Relaxed structures: AuCuIn2Sn4

One point defect at a time was put into AuCuIn2Sn4: Sn-on-Cu antisite; Cu-on-Sn antisite (next to 3 Au and 3 In); Sn vacancy (next to 3 Au and 3 Cu). The perfect cell has 32 atoms. Its lattice was held, and the atoms relaxed.

AuCuIn2Sn4 (P3m1), relaxed in r2SCAN:
{"group": "P3m1", "cell": {"a": 4.342, "c": 12.126}, "sites": [["Au", "1a", 0, 0, 0.9795], ["Cu", "1a", 0, 0, 0.7573], ["In", "1a", 0, 0, 0.2389], ["In", "1a", 0, 0, 0.525], ["Sn", "1b", "1/3", "2/3", 0.0833], ["Sn", "1b", "1/3", "2/3", 0.6753], ["Sn", "1c", "2/3", "1/3", 0.3813], ["Sn", "1c", "2/3", "1/3", 0.8594]]}

AuCuIn2Sn4 (P3m1), relaxed in r2SCAN+SOC:
{"group": "P3m1", "cell": {"a": 4.337, "c": 12.114}, "sites": [["Au", "1a", 0, 0, 0.0205], ["Cu", "1a", 0, 0, 0.2425], ["In", "1a", 0, 0, 0.4749], ["In", "1a", 0, 0, 0.7617], ["Sn", "1b", "1/3", "2/3", 0.1391], ["Sn", "1b", "1/3", "2/3", 0.6187], ["Sn", "1c", "2/3", "1/3", 0.3248], ["Sn", "1c", "2/3", "1/3", 0.9178]]}

A neutral Sn-on-Cu antisite in AuCuIn2Sn4 (P3m1), 32-atom cell, relaxed in r2SCAN:
{"group": "P3m1", "cell": {"a": 8.684, "c": 12.126}, "sites": [["Au", "1a", 0, 0, 0.0696], ["Au", "3d", 0.5063, 0.0126, 0.9981], ["Cu", "3d", 0.0003, 0.5001, 0.2239], ["In", "1a", 0, 0, 0.5435], ["In", "1a", 0, 0, 0.7866], ["In", "3d", 0.0724, 0.5362, 0.7535], ["In", "3d", 0.5273, 0.0545, 0.479], ["Sn", "1a", 0, 0, 0.3068], ["Sn", "1b", "1/3", "2/3", 0.1204], ["Sn", "1b", "1/3", "2/3", 0.5322], ["Sn", "1c", "2/3", "1/3", 0.3041], ["Sn", "1c", "2/3", "1/3", 0.8787], ["Sn", "3d", 0.157, 0.314, 0.9261], ["Sn", "3d", 0.1919, 0.3838, 0.3285], ["Sn", "3d", 0.3513, 0.1756, 0.6524], ["Sn", "3d", 0.3561, 0.1781, 0.1246]]}

A neutral Sn-on-Cu antisite in AuCuIn2Sn4 (P3m1), 32-atom cell, relaxed in PBEsol:
{"group": "P3m1", "cell": {"a": 8.62, "c": 12.055}, "sites": [["Au", "1a", 0, 0, 0.061], ["Au", "3d", 0.5068, 0.0137, 0.9987], ["Cu", "3d", 0.0016, 0.5008, 0.2233], ["In", "1a", 0, 0, 0.5355], ["In", "1a", 0, 0, 0.7821], ["In", "3d", 0.0769, 0.5384, 0.7541], ["In", "3d", 0.5291, 0.0581, 0.4816], ["Sn", "1a", 0, 0, 0.296], ["Sn", "1b", "1/3", "2/3", 0.1187], ["Sn", "1b", "1/3", "2/3", 0.5352], ["Sn", "1c", "2/3", "1/3", 0.3036], ["Sn", "1c", "2/3", "1/3", 0.8748], ["Sn", "3d", 0.157, 0.314, 0.9249], ["Sn", "3d", 0.1934, 0.3868, 0.3318], ["Sn", "3d", 0.3523, 0.1761, 0.657], ["Sn", "3d", 0.3541, 0.177, 0.1262]]}

A neutral Sn-on-Cu antisite in AuCuIn2Sn4 (P3m1), 32-atom cell, relaxed in r2SCAN+SOC:
{"group": "P3m1", "cell": {"a": 8.675, "c": 12.114}, "sites": [["Au", "1a", 0, 0, 0.0706], ["Au", "3d", 0.5055, 0.011, 0.9983], ["Cu", "3d", 0.0007, 0.5003, 0.2238], ["In", "1a", 0, 0, 0.5438], ["In", "1a", 0, 0, 0.7868], ["In", "3d", 0.0715, 0.5358, 0.754], ["In", "3d", 0.5271, 0.0541, 0.4781], ["Sn", "1a", 0, 0, 0.3073], ["Sn", "1b", "1/3", "2/3", 0.1192], ["Sn", "1b", "1/3", "2/3", 0.5337], ["Sn", "1c", "2/3", "1/3", 0.3035], ["Sn", "1c", "2/3", "1/3", 0.8813], ["Sn", "3d", 0.1567, 0.3135, 0.9265], ["Sn", "3d", 0.1918, 0.3836, 0.329], ["Sn", "3d", 0.3518, 0.1759, 0.6516], ["Sn", "3d", 0.3564, 0.1782, 0.1233]]}

A neutral Cu-on-Sn antisite (next to 3 Au and 3 In) in AuCuIn2Sn4 (P3m1), 32-atom cell, relaxed in r2SCAN:
{"group": "P3m1", "cell": {"a": 8.684, "c": 12.126}, "sites": [["Au", "1b", "1/3", "2/3", 0.0093], ["Au", "3d", 0.3271, 0.1636, 0.0142], ["Cu", "1a", 0, 0, 0.9321], ["Cu", "1b", "1/3", "2/3", 0.2284], ["Cu", "3d", 0.3286, 0.1643, 0.239], ["In", "1b", "1/3", "2/3", 0.4599], ["In", "1b", "1/3", "2/3", 0.762], ["In", "3d", 0.2648, 0.1324, 0.7757], ["In", "3d", 0.3617, 0.1809, 0.4864], ["Sn", "1a", 0, 0, 0.3313], ["Sn", "1c", "2/3", "1/3", 0.1367], ["Sn", "1c", "2/3", "1/3", 0.6876], ["Sn", "3d", 0.1633, 0.3266, 0.1344], ["Sn", "3d", 0.1734, 0.3467, 0.6133], ["Sn", "3d", 0.5017, 0.0035, 0.3163], ["Sn", "3d", 0.5055, 0.0111, 0.9048]]}

A neutral Cu-on-Sn antisite (next to 3 Au and 3 In) in AuCuIn2Sn4 (P3m1), 32-atom cell, relaxed in PBEsol:
{"group": "P3m1", "cell": {"a": 8.62, "c": 12.055}, "sites": [["Au", "1b", "1/3", "2/3", 0.0046], ["Au", "3d", 0.3288, 0.1644, 0.0156], ["Cu", "1a", 0, 0, 0.939], ["Cu", "1b", "1/3", "2/3", 0.2225], ["Cu", "3d", 0.3259, 0.163, 0.2406], ["In", "1b", "1/3", "2/3", 0.4545], ["In", "1b", "1/3", "2/3", 0.7604], ["In", "3d", 0.2566, 0.1283, 0.7764], ["In", "3d", 0.3813, 0.1906, 0.4906], ["Sn", "1a", 0, 0, 0.34], ["Sn", "1c", "2/3", "1/3", 0.1347], ["Sn", "1c", "2/3", "1/3", 0.7], ["Sn", "3d", 0.1631, 0.3261, 0.1329], ["Sn", "3d", 0.1739, 0.3477, 0.6079], ["Sn", "3d", 0.5013, 0.0026, 0.3146], ["Sn", "3d", 0.5076, 0.0151, 0.9028]]}

A neutral Cu-on-Sn antisite (next to 3 Au and 3 In) in AuCuIn2Sn4 (P3m1), 32-atom cell, relaxed in r2SCAN+SOC:
{"group": "P3m1", "cell": {"a": 8.675, "c": 12.114}, "sites": [["Au", "1b", "1/3", "2/3", 0.0398], ["Au", "3d", 0.3261, 0.163, 0.0088], ["Cu", "1a", 0, 0, 0.9225], ["Cu", "1b", "1/3", "2/3", 0.2547], ["Cu", "3d", 0.3316, 0.1658, 0.2344], ["In", "1b", "1/3", "2/3", 0.475], ["In", "1b", "1/3", "2/3", 0.7488], ["In", "3d", 0.284, 0.142, 0.7745], ["In", "3d", 0.3649, 0.1825, 0.4821], ["Sn", "1a", 0, 0, 0.3284], ["Sn", "1c", "2/3", "1/3", 0.1274], ["Sn", "1c", "2/3", "1/3", 0.6746], ["Sn", "3d", 0.0175, 0.5088, 0.916], ["Sn", "3d", 0.1611, 0.3223, 0.1347], ["Sn", "3d", 0.164, 0.328, 0.6076], ["Sn", "3d", 0.5043, 0.0086, 0.3182]]}

A neutral Sn vacancy (next to 3 Au and 3 Cu) in AuCuIn2Sn4 (P3m1), 32-atom cell, relaxed in r2SCAN:
{"group": "P3m1", "cell": {"a": 8.684, "c": 12.126}, "sites": [["Au", "1c", "2/3", "1/3", 0.0064], ["Au", "3d", 0.1735, 0.3469, 0.0297], ["Cu", "1c", "2/3", "1/3", 0.2319], ["Cu", "3d", 0.1721, 0.3443, 0.2482], ["In", "1c", "2/3", "1/3", 0.4591], ["In", "1c", "2/3", "1/3", 0.7748], ["In", "3d", 0.1596, 0.3192, 0.7562], ["In", "3d", 0.172, 0.3439, 0.4786], ["Sn", "1a", 0, 0, 0.5935], ["Sn", "1b", "1/3", "2/3", 0.332], ["Sn", "1b", "1/3", "2/3", 0.9031], ["Sn", "3d", 0.3078, 0.1539, 0.9293], ["Sn", "3d", 0.3251, 0.1625, 0.3124], ["Sn", "3d", 0.5022, 0.0045, 0.1414], ["Sn", "3d", 0.5093, 0.0186, 0.6242]]}

A neutral Sn vacancy (next to 3 Au and 3 Cu) in AuCuIn2Sn4 (P3m1), 32-atom cell, relaxed in PBEsol:
{"group": "P3m1", "cell": {"a": 8.62, "c": 12.055}, "sites": [["Au", "1c", "2/3", "1/3", 0.0104], ["Au", "3d", 0.1756, 0.3511, 0.0277], ["Cu", "1c", "2/3", "1/3", 0.2354], ["Cu", "3d", 0.171, 0.342, 0.2456], ["In", "1c", "2/3", "1/3", 0.4608], ["In", "1c", "2/3", "1/3", 0.7787], ["In", "3d", 0.1564, 0.3128, 0.7569], ["In", "3d", 0.1749, 0.3498, 0.4779], ["Sn", "1a", 0, 0, 0.588], ["Sn", "1b", "1/3", "2/3", 0.3275], ["Sn", "1b", "1/3", "2/3", 0.8972], ["Sn", "3d", 0.3095, 0.1547, 0.9305], ["Sn", "3d", 0.3223, 0.1611, 0.3154], ["Sn", "3d", 0.5026, 0.0052, 0.1413], ["Sn", "3d", 0.5099, 0.0198, 0.6257]]}

A neutral Sn vacancy (next to 3 Au and 3 Cu) in AuCuIn2Sn4 (P3m1), 32-atom cell, relaxed in r2SCAN+SOC:
{"group": "P3m1", "cell": {"a": 8.675, "c": 12.114}, "sites": [["Au", "1a", 0, 0, 0.0062], ["Au", "3d", 0.5068, 0.0136, 0.0299], ["Cu", "1a", 0, 0, 0.2311], ["Cu", "3d", 0.5055, 0.0109, 0.2479], ["In", "1a", 0, 0, 0.4586], ["In", "1a", 0, 0, 0.7749], ["In", "3d", 0.0141, 0.5071, 0.7569], ["In", "3d", 0.5051, 0.0102, 0.4783], ["Sn", "1b", "1/3", "2/3", 0.5933], ["Sn", "1c", "2/3", "1/3", 0.3326], ["Sn", "1c", "2/3", "1/3", 0.9052], ["Sn", "3d", 0.1707, 0.3415, 0.3125], ["Sn", "3d", 0.1792, 0.3584, 0.9308], ["Sn", "3d", 0.3151, 0.1576, 0.6235], ["Sn", "3d", 0.3289, 0.1644, 0.1397]]}
